Relaxed structures: Ba2HfMoO6

In Ba2HfMoO6, every Ba atom was replaced by Ca or Sr. Each began in the structure of Ba2HfMoO6, and the atoms and the lattice relaxed within its symmetry.

Ba2HfMoO6 (Fm-3m), relaxed in PBEsol (VASP):
{"group": "Fm-3m", "cell": {"a": 8.154}, "sites": [["Ba", "8c", 0.25, 0.25, 0.25], ["Hf", "4a", 0, 0, 0], ["Mo", "4b", 0, 0, 0.5], ["O", "24e", 0, 0, 0.2544]]}

Ba2HfMoO6 (Fm-3m), relaxed in rMS-RPBEl (VASP):
{"group": "Fm-3m", "cell": {"a": 8.25}, "sites": [["Ba", "8c", 0.25, 0.25, 0.25], ["Hf", "4a", 0, 0, 0], ["Mo", "4b", 0, 0, 0.5], ["O", "24e", 0, 0, 0.2538]]}

Ba2HfMoO6 (Fm-3m), relaxed in LDA (SIESTA):
{"group": "Fm-3m", "cell": {"a": 8.104}, "sites": [["Ba", "8c", 0.25, 0.25, 0.25], ["Hf", "4a", 0, 0, 0], ["Mo", "4b", 0, 0, 0.5], ["O", "24e", 0, 0, 0.2543]]}

Ca2HfMoO6 (Fm-3m), unstable to distortion according to a learned potential, relaxed in PBEsol (VASP):
{"group": "Fm-3m", "cell": {"a": 7.973}, "sites": [["Ca", "8c", 0.25, 0.25, 0.25], ["Hf", "4a", 0, 0, 0], ["Mo", "4b", 0, 0, 0.5], ["O", "24e", 0, 0, 0.2545]]}

Ca2HfMoO6 (Fm-3m), unstable to distortion according to a learned potential, relaxed in rMS-RPBEl (VASP):
{"group": "Fm-3m", "cell": {"a": 8.061}, "sites": [["Ca", "8c", 0.25, 0.25, 0.25], ["Hf", "4a", 0, 0, 0], ["Mo", "4b", 0, 0, 0.5], ["O", "24e", 0, 0, 0.2539]]}

Ca2HfMoO6 (Fm-3m), unstable to distortion according to a learned potential, relaxed in LDA (SIESTA):
{"group": "Fm-3m", "cell": {"a": 7.912}, "sites": [["Ca", "8c", 0.25, 0.25, 0.25], ["Hf", "4a", 0, 0, 0], ["Mo", "4b", 0, 0, 0.5], ["O", "24e", 0, 0, 0.2543]]}

Sr2HfMoO6 (Fm-3m), unstable to distortion according to a learned potential, relaxed in r2SCAN (VASP):
{"group": "Fm-3m", "cell": {"a": 8.082}, "sites": [["Hf", "4a", 0, 0, 0], ["Mo", "4b", 0, 0, 0.5], ["O", "24e", 0, 0, 0.2537], ["Sr", "8c", 0.25, 0.25, 0.25]]}

Sr2HfMoO6 (Fm-3m), unstable to distortion according to a learned potential, relaxed in PBEsol (VASP):
{"group": "Fm-3m", "cell": {"a": 8.047}, "sites": [["Hf", "4a", 0, 0, 0], ["Mo", "4b", 0, 0, 0.5], ["O", "24e", 0, 0, 0.2543], ["Sr", "8c", 0.25, 0.25, 0.25]]}

Sr2HfMoO6 (Fm-3m), unstable to distortion according to a learned potential, relaxed in rMS-RPBEl (VASP):
{"group": "Fm-3m", "cell": {"a": 8.142}, "sites": [["Hf", "4a", 0, 0, 0], ["Mo", "4b", 0, 0, 0.5], ["O", "24e", 0, 0, 0.2538], ["Sr", "8c", 0.25, 0.25, 0.25]]}

Sr2HfMoO6 (Fm-3m), unstable to distortion according to a learned potential, relaxed in LDA (SIESTA):
{"group": "Fm-3m", "cell": {"a": 7.985}, "sites": [["Hf", "4a", 0, 0, 0], ["Mo", "4b", 0, 0, 0.5], ["O", "24e", 0, 0, 0.2542], ["Sr", "8c", 0.25, 0.25, 0.25]]}

Sr2HfMoO6 (Fm-3m), held on the lattice of Ba2HfMoO6, spin-polarized, relaxed in r2SCAN (VASP):
{"group": "Fm-3m", "cell": {"a": 8.205}, "sites": [["Hf", "4a", 0, 0, 0], ["Mo", "4b", 0, 0, 0.5], ["O", "24e", 0, 0, 0.2522], ["Sr", "8c", 0.25, 0.25, 0.25]]}

Sr2HfMoO6 (Fm-3m), held on the lattice of Ba2HfMoO6, spin-polarized, relaxed in PBEsol (VASP) (doubtful):
{"group": "Fm-3m", "cell": {"a": 8.154}, "sites": [["Hf", "4a", 0, 0, 0], ["Mo", "4b", 0, 0, 0.5], ["O", "24e", 0, 0, 0.2538], ["Sr", "8c", 0.25, 0.25, 0.25]]}

Sr2HfMoO6 (Fm-3m), held on the lattice of Ba2HfMoO6, spin-polarized, relaxed in rMS-RPBEl (VASP):
{"group": "Fm-3m", "cell": {"a": 8.25}, "sites": [["Hf", "4a", 0, 0, 0], ["Mo", "4b", 0, 0, 0.5], ["O", "24e", 0, 0, 0.2523], ["Sr", "8c", 0.25, 0.25, 0.25]]}

Sr2HfMoO6 (Fm-3m), held on the lattice of Ba2HfMoO6, spin-polarized, relaxed in LDA (SIESTA) (doubtful):
{"group": "Fm-3m", "cell": {"a": 8.104}, "sites": [["Hf", "4a", 0, 0, 0], ["Mo", "4b", 0, 0, 0.5], ["O", "24e", 0, 0, 0.2542], ["Sr", "8c", 0.25, 0.25, 0.25]]}
